V2SeS3H2 (Pm)

V2SeS3H2 was built from VSe2H (R3m) by replacing 75% of the Se by S in an ordered pattern.

The geometry is from r2SCAN+D3(BJ) (VASP, 520 eV cutoff) under symmetry constraints. Single-point runs followed with the hybrid HSE06+D3(BJ) (VASP). Values from rev-vdW-DF2 (VASP) follow a separate relaxation.

Computing times, on virtual CPUs of a shared Intel Xeon server
Method | k-points | One run
r2SCAN+D3(BJ) (VASP) | 7×4×4 | not given
rev-vdW-DF2 (VASP) | 7×4×4 | not given
HSE06+D3(BJ) (VASP) | 4×3×2 | not given
HSE12 (VASP) | 4×3×2 | not given
RPA@r2SCAN (VASP) | n/a | not given
HSE06+BSE (VASP) | 9×5×5 | not given
PBEsol+DMFT (w2dynamics) | 12×6×6 | 19 min on 8 CPUs
One run is the wall time to compute the 8-atom cell from scratch, at fixed geometry with those k-points, plus any analysis of its bands, orbitals and charges, which differs between methods. The time of a method with +BSE in its name includes its semilocal bands and screening, but not the run whose gap it borrows. The RPA's time for a cell covers about twenty starts of its program, on the primitive cell and several k-meshes, which count as one run. DMFT's k-points and times are for primitive cells, which can have fewer atoms, and one run covers its bands and all the iterations of its loop.

The formation energy's elemental references include the S8 molecule. Optical values are for the mean permittivity over polarisations, from direct transitions, broadened by 0.1 eV or more, and lack excitons, local fields and phonons. They have a k-mesh of their own (14×8×8), which can leave them a few per cent off. For HSE06+D3(BJ) they come from the transitions of r2SCAN+D3(BJ), all moved by the difference between the direct gaps, which can jump by a few tenths of an eV where that gap changes its k-point or its bands. The onset of absorption is not the band gap. In tests on known crystals, it was typically 23% too low in PBEsol and 8% too low in r2SCAN, but 9% too high with the hybrid HSE06. In tests on transparent crystals, the index at 589 nm was typically 11% too high in PBEsol and 6% too high in r2SCAN, and 3 or 4% off with the hybrid HSE06.

The crystal is monoclinic (Pm). Its primitive cell in POSCAR format:
V2SeS3H2
1.0
3.1521 0 0
0 -5.4557 -0.0039
0 1.8142 -6.2942
H V S Se
2 2 3 1
Direct
0 0.3341 0.9963
0.5 0.8324 0.0034
0 0.001 0.9954
0.5 0.4956 0.9946
0.5 0.0826 0.7483
0 0.5847 0.7512
0.5 0.2476 0.2424
0 0.7551 0.2675

The RPA's numerical error is about 5 meV per atom in a crystal with a clear gap and 15 in one without, or at times three times that, so it doesn't resolve smaller differences. In RPA@r2SCAN (VASP), at the r2SCAN+D3(BJ) geometry, this crystal's formation energy from the elements is −0.662 eV/atom, and its energy of mixing from VSe2H and VS2H in the R3m structure is 4.2 meV/atom.

Property | Method and value
Band gap (eV) | r2SCAN+D3(BJ) gives 0.97, HSE06+D3(BJ) gives 1.46, rev-vdW-DF2 gives 0.82
Formation energy (eV/atom) | r2SCAN+D3(BJ) gives −0.726, rev-vdW-DF2 gives −0.702
Volume per atom (Å³) | r2SCAN+D3(BJ) gives 13.53, rev-vdW-DF2 gives 13.60
Onset of strong absorption (10 per μm), in eV | r2SCAN+D3(BJ) gives 2.10, HSE06+D3(BJ) gives 2.64, rev-vdW-DF2 gives 1.85
Reflectance at 589 nm (%) | r2SCAN+D3(BJ) gives 46.7, HSE06+D3(BJ) gives 36.9, rev-vdW-DF2 gives 51.2
Refractive index at 589 nm | r2SCAN+D3(BJ) gives 5.27, HSE06+D3(BJ) gives 4.10, rev-vdW-DF2 gives 5.71

In r2SCAN+D3(BJ) the gap is indirect; the valence edge is mainly V d and S p; the conduction edge is mainly V d. VdW-DF2 in the program VASP disagrees on the volume per atom, giving 15.31 Å³. Dynamical mean-field theory (PBEsol+DMFT in w2dynamics; U = 4.9 eV and J = 0.64 eV on V d; a static U of 3 eV on S p and 3 eV on Se p) describes the paramagnet at 600 K. Such results depend on U and J, and a gap is typically 0.6 eV off. The paramagnet is an insulator, whose states are 39% V d just below the gap and 79% just above. It has a gap of about 0.8 eV and no large unscreened d moment.